Relaxed structures: Zr2Sn2S5Se3

In a sheet of Zr2Sn2S5Se3, a fraction x of the Sn atoms was replaced by Ti. Every composition used one cell of 12 atoms with 2 of these sites, and the atoms and the in-plane lattice relaxed.

A sheet of Zr2Sn2S5Se3, relaxed in PBEsol (VASP):
12
Lattice="7.3123 0 0 0 6.4936 0 0 0 16.1723" pbc="T T F"
Se 3.656 1.009 6.504
S 0 1.002 6.616
S 1.837 4.311 6.568
S 5.476 4.311 6.568
Zr 0 3.218 7.844
Zr 3.656 3.329 7.967
Sn 1.818 0.043 8.185
Sn 5.494 0.043 8.185
S 0 5.322 9.478
S 3.656 5.36 9.547
Se 1.81 2.259 9.668
Se 5.502 2.259 9.668

A sheet of Zr2TiSnS5Se3, relaxed in PBEsol (VASP):
12
Lattice="7.2723 -0.0166 0 -0.0148 6.2666 0 0 0 16.1361" pbc="T T F"
Se 3.792 1.016 6.424
S 7.106 0.987 6.594
S 1.813 4.112 6.563
S 5.44 4.261 6.646
Sn 1.812 0.062 7.916
Zr 3.65 3.143 8.035
Zr 7.222 3.094 7.968
Ti 5.467 6.152 8.17
S 7.232 5.243 9.424
S 3.675 5.283 9.427
Se 5.448 2.005 9.653
Se 1.797 2.117 9.688

A sheet of Zr2Ti2S5Se3, relaxed in PBEsol (VASP):
12
Lattice="7.0533 0 0 0 6.1298 0 0 0 16.1106" pbc="T T F"
Se 3.527 0.963 6.448
S 0 0.944 6.621
S 1.763 4.166 6.567
S 5.29 4.166 6.567
Zr 0 3.067 7.971
Zr 3.527 3.099 8.013
Ti 1.739 6.096 8.026
Ti 5.314 6.096 8.026
S 0 5.177 9.412
S 3.527 5.221 9.398
Se 1.762 1.956 9.654
Se 5.291 1.956 9.654
